Relaxed structures: MnNbP2

Films of MnNbP2 with (10-10) faces were cut to different thicknesses. Each has the bulk's composition, and bare surfaces. Indices refer to the conventional cell of the ordered crystal (P-3m1). The in-plane lattice was held at the bulk's, and all atoms relaxed.

The (10-10) surface of MnNbP2 (P-3m1), 5.7 Å film, spin-polarized, relaxed in PBE (Quantum ESPRESSO):
8
Lattice="3.3194 0 0 0 6.0625 0 0 0 17.7913" pbc="T T F"
P 0 1.655 6.375
Mn 1.66 2.947 7.495
Nb 1.66 0.159 7.551
P 0 4.451 8.268
P 1.66 1.612 9.523
Nb 0 5.903 10.24
Mn 0 3.116 10.296
P 1.66 4.407 11.417

The (10-10) surface of MnNbP2 (P-3m1), 8.6 Å film, spin-polarized, relaxed in PBE (Quantum ESPRESSO):
12
Lattice="3.3194 0 0 0 6.0625 0 0 0 20.6661" pbc="T T F"
P 0 1.617 6.371
Mn 1.66 2.978 7.437
Nb 1.66 0.123 7.556
P 0 4.421 8.332
P 1.66 1.671 9.409
Nb 0 0 10.333
Mn 0 3.031 10.333
P 1.66 4.391 11.257
P 0 1.642 12.334
Nb 1.66 5.94 13.111
Mn 1.66 3.085 13.229
P 0 4.446 14.295

The (10-10) surface of MnNbP2 (P-3m1), 11.5 Å film, spin-polarized, relaxed in PBE (Quantum ESPRESSO):
16
Lattice="3.3194 0 0 0 6.0625 0 0 0 23.541" pbc="T T F"
P 0 1.619 6.372
Mn 1.66 2.971 7.45
Nb 1.66 0.118 7.546
P 0 4.426 8.326
P 1.66 1.653 9.413
Mn 0 3.053 10.304
Nb 0 6.044 10.347
P 1.66 4.365 11.306
P 0 1.697 12.235
Nb 1.66 0.018 13.194
Mn 1.66 3.009 13.237
P 0 4.409 14.128
P 1.66 1.637 15.215
Nb 0 5.944 15.995
Mn 0 3.091 16.091
P 1.66 4.443 17.169
